Relaxed structures: PtZnSn2

Films of PtZnSn2 with (10-10) faces were cut to different thicknesses. Each has the bulk's composition, and bare surfaces. The in-plane lattice was held at the bulk's, and all atoms relaxed.

The (10-10) surface of PtZnSn2 (P-3m1), 3.8 Å film, relaxed in PBE (VASP):
4
Lattice="4.3904 0 0 0 5.2315 0 0 0 15.5391" pbc="T T F"
Sn 0 3.823 6.77
Zn 2.195 0 7.77
Pt 2.195 2.616 7.77
Sn 0 1.409 8.769

The (10-10) surface of PtZnSn2 (P-3m1), 7.6 Å film, relaxed in PBE (VASP):
8
Lattice="4.3904 0 0 0 5.2315 0 0 0 19.3477" pbc="T T F"
Sn 0 3.861 6.691
Zn 2.195 0.218 7.616
Pt 2.195 2.818 7.858
Sn 0 1.465 8.912
Sn 2.195 3.767 10.436
Pt 0 2.414 11.489
Zn 0 5.013 11.731
Sn 2.195 1.371 12.656

The (10-10) surface of PtZnSn2 (P-3m1), 11.4 Å film, relaxed in PBE (VASP):
12
Lattice="4.3904 0 0 0 5.2315 0 0 0 23.1563" pbc="T T F"
Sn 0 3.77 6.682
Zn 2.195 0.166 7.729
Pt 2.195 2.764 7.872
Sn 0 1.484 8.988
Sn 2.195 3.821 10.382
Zn 0 0 11.578
Pt 0 2.616 11.578
Sn 2.195 1.41 12.774
Sn 0 3.748 14.168
Pt 2.195 2.468 15.284
Zn 2.195 5.066 15.427
Sn 0 1.462 16.474

The (10-10) surface of PtZnSn2 (P-3m1), 15.2 Å film, relaxed in PBE (VASP):
16
Lattice="4.3904 0 0 0 5.2315 0 0 0 26.9649" pbc="T T F"
Sn 0 3.967 6.71
Zn 2.195 0.273 7.764
Pt 2.195 2.877 7.862
Sn 0 1.599 8.963
Sn 2.195 3.894 10.402
Zn 0 0.058 11.621
Pt 0 2.656 11.565
Sn 2.195 1.485 12.827
Sn 0 3.747 14.138
Zn 2.195 5.174 15.344
Pt 2.195 2.575 15.4
Sn 0 1.338 16.563
Sn 2.195 3.633 18.002
Pt 0 2.355 19.102
Zn 0 4.958 19.2
Sn 2.195 1.264 20.255
